Crystal record: SnGeS4 (P-3m1)

SnGeS4 was derived from SnGeSe4 (P-3m1; itself made from SnSe2 by substitution) by replacing Se by S.

How was it computed?
Structure relaxed by rVV10 in our DFT code. Also run on that structure: the hybrid HSEsol (our DFT code) and r2SCAN (VASP).

Computing times, on virtual CPUs of a shared Intel Xeon (Granite Rapids) server
Method | k-points | One run
rVV10 (our DFT code) | 12×12×3 | 38 s on 1 CPU
r2SCAN (VASP) | 12×12×3 | not given
HSEsol (our DFT code) | 7×7×2 | 1.9 min on 2 CPUs
One run is the wall time to compute the 6-atom cell from scratch, at fixed geometry with those k-points, plus any analysis of its bands, orbitals and charges, which differs between methods.

The HSEsol k-mesh misses a band edge, which was reached by a step of 0.10 eV along the rVV10 bands. The formation energy's elemental references include the S8 molecule. In rVV10, the valence edge lies off the points of symmetry and was only roughly located, which at times puts the hole mass 10% or more off. The geometry comes from the rVV10 functional, which tends to make lattice constants too large, by up to about 3%.

What does the calculation predict?
Property | Method and value
Band gap (eV) | rVV10 gives 0.41, HSEsol gives 1.19, r2SCAN gives 0.72
Formation energy (eV/atom) | rVV10 gives −0.370
Volume per atom (Å³) | rVV10 gives 22.01
Harmonic-mean electron mass (m_e) | rVV10 gives 0.399
Harmonic-mean hole mass (m_e) | rVV10 gives 0.78
Highest TO phonon at Γ (cm⁻¹) | rVV10 gives 353

In rVV10 the gap is indirect; the valence edge is mainly S p; the conduction edge is mainly S p and Ge s. In VASP, rVV10 gives a harmonic-mean hole mass of 0.61 m_e.

What is known of its stability?
At 0 K, rVV10 finds no imaginary vibration at the zone centre.

Where are the atoms?
The crystal is trigonal, P-3m1 (No. 164), with a = 3.619 Å, c = 11.642 Å. Its sites are Ge 1a (0, 0, 0); S 2d (1/3, 2/3, 0.3686), 2d (2/3, 1/3, 0.1185); Sn 1b (0, 0, 1/2). Sn has 6 S at 2.59 Å; Ge has 6 S at 2.50 Å.